Orthorhombic RbNiSiO4 from first principles

The starting structure is that of RbAlSiO4 (Pna21), with Al replaced by Ni.

VASP relaxed the atoms and the lattice in PBE+U, with PBE PAW potentials (O, Si, Ni_pv, Rb_sv), a 520 eV cutoff, Gaussian smearing of 0.05 eV, U = 6.2 eV on Ni d and 3×3×4 k-points along the computed cell's own vectors. r2SCAN was run once at that geometry, with no U, from the same starting spins. The spins are collinear and spin–orbit coupling is left out, so no moment has an orbital part. An atom's moment is the part within a sphere round it, so the atoms' moments needn't add up to the cell's. In a test, such moments on V to Ni lay typically 0.2 to 0.4 μB from measured ordered moments. In a test, a search of spin orders like the one below ended with antiparallel spins for three in four known antiferromagnets, and with parallel ones for seven in eight ferromagnets.

Computing times, on virtual CPUs of a shared server
Method | k-points | Work | Runs | Total CPU time
PBE+U (VASP) | 3×3×4 | 1 cell of 28 atoms, relaxed | 14 | 9.2 h
r2SCAN (VASP) | 3×3×4 | 1 cell of 28 atoms, fixed geometry | 1 | 85 min
A total includes any relaxation, mostly from another method's geometry, and further runs for band edges, spin states, other properties or references, whose cells and meshes can differ.

The PBE+U formation energy is against the pure elements, each relaxed by the same method but with no U on Ni. It includes the fitted corrections of Wang et al. (2021) that the Materials Project uses: −0.687 eV for each O and −2.541 eV for each Ni. In a test on known compounds, such values lay typically 0.05 eV per atom from measured enthalpies, and over 0.18 in one case of ten. It doesn't show whether the crystal is stable against other compounds.

The crystal is orthorhombic (Pna21). Its 28-atom cell in fractional coordinates:
a, b, c = 9.074, 9.337, 5.386 Å; α, β, γ = 90°, 90°, 90°
O 0.761 0.266 0.1188
O 0.239 0.734 0.6188
O 0.739 0.766 0.6188
O 0.261 0.234 0.1188
O 0.7531 0.5471 0.1963
O 0.2469 0.4529 0.6963
O 0.7469 0.0471 0.6963
O 0.2531 0.9529 0.1963
O 0.7599 0.4504 0.7292
O 0.2401 0.5496 0.2292
O 0.7401 0.9504 0.2292
O 0.2599 0.0496 0.7292
O 0.0169 0.0933 0.0041
O 0.9831 0.9067 0.5041
O 0.4831 0.5933 0.5041
O 0.5169 0.4067 0.0041
Si 0.6958 0.4176 0.0108
Si 0.3042 0.5824 0.5108
Si 0.8042 0.9176 0.5108
Si 0.1958 0.0824 0.0108
Ni 0.8166 0.0862 0.0123
Ni 0.1834 0.9138 0.5123
Ni 0.6834 0.5862 0.5123
Ni 0.3166 0.4138 0.0123
Rb 0.002 0.29 0.4963
Rb 0.998 0.71 0.9963
Rb 0.498 0.79 0.9963
Rb 0.502 0.21 0.4963

Spin moments in μB, in the same order of atoms:
PBE+U: 0.14 −0.14 −0.14 0.14 −0.14 0.14 0.14 −0.14 −0.16 0.16 0.16 −0.16 0.15 −0.15 −0.15 0.15 0.01 −0.01 −0.01 0.01 2.14 −2.14 −2.14 2.14 0.00 0.00 0.00 0.00
r2SCAN: 0.17 −0.17 −0.17 0.17 −0.16 0.16 0.16 −0.16 −0.19 0.19 0.19 −0.19 0.18 −0.18 −0.18 0.18 0.01 −0.01 −0.01 0.01 2.00 −2.00 −2.00 2.00 0.00 0.00 0.00 0.00

Net spin moment of the 28-atom cell: PBE+U gives 0.00 μB, r2SCAN gives 0.00 μB
Formation energy: PBE+U gives −2.167 eV/atom
Volume: PBE+U gives 16.30 Å³ per atom

In PBE+U the state given has antiparallel spins that cancel, and a gap at the computed k-points. Its spins started with sizes of 3 μB on Ni. The crystal was first relaxed from a start with parallel spins, and two other patterns of signs were then tried at that geometry. The lower lay 7 meV per atom of Ni below the first state, so it was relaxed in its turn and is the one given. The first had parallel spins, with a net moment of 12.00 μB for this cell. So small a difference leaves the true order open. The relaxation kept the symmetry of the atoms and their starting spins. Any distortions of under 0.02 Å were then averaged out.